Relaxed structures: WO3

In WO3, every O atom was replaced by S or Se. Each began in the structure of WO3, and the atoms and the lattice relaxed within its symmetry.

WS3 (Cmce), relaxed in PBE:
{"group": "Cmce", "cell": {"a": 8.305, "b": 13.441, "c": 8.227}, "sites": [["S", "8d", 0.1427, 0, 0.5], ["S", "8e", 0.25, 0.2097, 0.75], ["S", "8f", 0, 0.0027, 0.8582], ["W", "8e", 0.25, 0.0521, 0.75]]}
